Relaxed structures: TaMo3CN3

One point defect at a time was put into TaMo3CN3: C vacancy; N vacancy (site 1 of 3); C-on-N antisite (site 2 of 3). The perfect cell has 32 atoms. Its lattice was held, and the atoms relaxed.

TaMo3CN3 (P3m1), relaxed in r2SCAN (VASP):
{"group": "P3m1", "cell": {"a": 2.883, "c": 11.481}, "sites": [["C", "1a", 0, 0, 0.1337], ["Mo", "1c", "2/3", "1/3", 0.2515], ["Mo", "1c", "2/3", "1/3", 0.4989], ["Mo", "1c", "2/3", "1/3", 0.7463], ["N", "1a", 0, 0, 0.3738], ["N", "1b", "1/3", "2/3", 0.6288], ["N", "1b", "1/3", "2/3", 0.8662], ["Ta", "1c", "2/3", "1/3", 0.0008]]}

TaMo3CN3 (P3m1), relaxed in PBEsol (VASP):
{"group": "P3m1", "cell": {"a": 2.866, "c": 11.394}, "sites": [["C", "1a", 0, 0, 0.8662], ["Mo", "1b", "1/3", "2/3", 0.254], ["Mo", "1b", "1/3", "2/3", 0.5005], ["Mo", "1b", "1/3", "2/3", 0.7477], ["N", "1a", 0, 0, 0.6256], ["N", "1c", "2/3", "1/3", 0.134], ["N", "1c", "2/3", "1/3", 0.3724], ["Ta", "1b", "1/3", "2/3", 0.9996]]}

A neutral C vacancy in TaMo3CN3 (P3m1), 32-atom cell, relaxed in r2SCAN (VASP):
{"group": "P3m1", "cell": {"a": 5.766, "c": 11.481}, "sites": [["C", "3d", 0.3343, 0.1671, 0.8668], ["Mo", "1a", 0, 0, 0.2538], ["Mo", "1a", 0, 0, 0.5003], ["Mo", "1a", 0, 0, 0.7481], ["Mo", "3d", 0.0009, 0.5004, 0.2538], ["Mo", "3d", 0.0148, 0.5074, 0.5015], ["Mo", "3d", 0.5028, 0.0056, 0.7474], ["N", "1b", "1/3", "2/3", 0.633], ["N", "1c", "2/3", "1/3", 0.1306], ["N", "1c", "2/3", "1/3", 0.375], ["N", "3d", 0.1663, 0.3326, 0.1341], ["N", "3d", 0.1671, 0.3341, 0.3709], ["N", "3d", 0.3339, 0.1669, 0.6229], ["Ta", "1a", 0, 0, 0.9981], ["Ta", "3d", 0.5025, 0.0049, 0.0009]]}

A neutral C vacancy in TaMo3CN3 (P3m1), 32-atom cell, relaxed in PBEsol (VASP):
{"group": "P3m1", "cell": {"a": 5.733, "c": 11.394}, "sites": [["C", "3d", 0.3346, 0.1673, 0.8666], ["Mo", "1a", 0, 0, 0.2539], ["Mo", "1a", 0, 0, 0.4995], ["Mo", "1a", 0, 0, 0.747], ["Mo", "3d", 0.0005, 0.5002, 0.2542], ["Mo", "3d", 0.0059, 0.503, 0.501], ["Mo", "3d", 0.5021, 0.0043, 0.7466], ["N", "1b", "1/3", "2/3", 0.6313], ["N", "1c", "2/3", "1/3", 0.1304], ["N", "1c", "2/3", "1/3", 0.3743], ["N", "3d", 0.1665, 0.333, 0.134], ["N", "3d", 0.1669, 0.3337, 0.3724], ["N", "3d", 0.3341, 0.1671, 0.6236], ["Ta", "1a", 0, 0, 0.9986], ["Ta", "3d", 0.5022, 0.0044, 0.0012]]}

A neutral N vacancy (site 1 of 3) in TaMo3CN3 (P3m1), 32-atom cell, relaxed in r2SCAN (VASP):
{"group": "P3m1", "cell": {"a": 5.766, "c": 11.481}, "sites": [["C", "1a", 0, 0, 0.8666], ["C", "3d", 0.0004, 0.5002, 0.8662], ["Mo", "1c", "2/3", "1/3", 0.253], ["Mo", "1c", "2/3", "1/3", 0.4994], ["Mo", "1c", "2/3", "1/3", 0.7477], ["Mo", "3d", 0.1659, 0.3317, 0.255], ["Mo", "3d", 0.1664, 0.3328, 0.7483], ["Mo", "3d", 0.1719, 0.3438, 0.4996], ["N", "1a", 0, 0, 0.623], ["N", "1b", "1/3", "2/3", 0.1399], ["N", "3d", 0.0013, 0.5006, 0.6251], ["N", "3d", 0.3318, 0.1659, 0.3721], ["N", "3d", 0.3367, 0.1683, 0.1329], ["Ta", "1c", "2/3", "1/3", 0.9988], ["Ta", "3d", 0.1664, 0.3328, 0.0005]]}

A neutral N vacancy (site 1 of 3) in TaMo3CN3 (P3m1), 32-atom cell, relaxed in PBEsol (VASP):
{"group": "P3m1", "cell": {"a": 5.733, "c": 11.394}, "sites": [["C", "1c", "2/3", "1/3", 0.8669], ["C", "3d", 0.1665, 0.333, 0.8664], ["Mo", "1b", "1/3", "2/3", 0.253], ["Mo", "1b", "1/3", "2/3", 0.4987], ["Mo", "1b", "1/3", "2/3", 0.747], ["Mo", "3d", 0.332, 0.166, 0.5005], ["Mo", "3d", 0.3332, 0.1666, 0.7478], ["Mo", "3d", 0.3347, 0.1674, 0.2546], ["N", "1a", 0, 0, 0.1394], ["N", "1c", "2/3", "1/3", 0.6238], ["N", "3d", 0.0027, 0.5014, 0.1333], ["N", "3d", 0.1659, 0.3318, 0.6241], ["N", "3d", 0.5006, 0.0012, 0.3723], ["Ta", "1b", "1/3", "2/3", 0.9992], ["Ta", "3d", 0.3335, 0.1667, 0.0007]]}

A neutral C-on-N antisite (site 2 of 3) in TaMo3CN3 (P3m1), 32-atom cell, relaxed in r2SCAN (VASP):
{"group": "P3m1", "cell": {"a": 5.766, "c": 11.481}, "sites": [["C", "1a", 0, 0, 0.628], ["C", "1a", 0, 0, 0.8665], ["C", "3d", 0.5009, 0.0019, 0.8668], ["Mo", "1c", "2/3", "1/3", 0.2542], ["Mo", "1c", "2/3", "1/3", 0.5015], ["Mo", "1c", "2/3", "1/3", 0.7487], ["Mo", "3d", 0.158, 0.3161, 0.5019], ["Mo", "3d", 0.1668, 0.3337, 0.2536], ["Mo", "3d", 0.1672, 0.3344, 0.7483], ["N", "1b", "1/3", "2/3", 0.1333], ["N", "1b", "1/3", "2/3", 0.3709], ["N", "3d", 0.001, 0.5005, 0.6242], ["N", "3d", 0.3331, 0.1665, 0.3711], ["N", "3d", 0.3332, 0.1666, 0.1341], ["Ta", "1c", "2/3", "1/3", 0.9997], ["Ta", "3d", 0.1669, 0.3339, 0.9992]]}

A neutral C-on-N antisite (site 2 of 3) in TaMo3CN3 (P3m1), 32-atom cell, relaxed in PBEsol (VASP):
{"group": "P3m1", "cell": {"a": 5.733, "c": 11.394}, "sites": [["C", "1a", 0, 0, 0.6255], ["C", "1a", 0, 0, 0.8662], ["C", "3d", 0.5008, 0.0016, 0.8668], ["Mo", "1c", "2/3", "1/3", 0.2545], ["Mo", "1c", "2/3", "1/3", 0.501], ["Mo", "1c", "2/3", "1/3", 0.7479], ["Mo", "3d", 0.1629, 0.3258, 0.5013], ["Mo", "3d", 0.1667, 0.3334, 0.254], ["Mo", "3d", 0.167, 0.3341, 0.7476], ["N", "1b", "1/3", "2/3", 0.1335], ["N", "1b", "1/3", "2/3", 0.3705], ["N", "3d", 0.0008, 0.5004, 0.6246], ["N", "3d", 0.3331, 0.1666, 0.3723], ["N", "3d", 0.3334, 0.1667, 0.1342], ["Ta", "1c", "2/3", "1/3", 0], ["Ta", "3d", 0.1666, 0.3332, 0.9996]]}
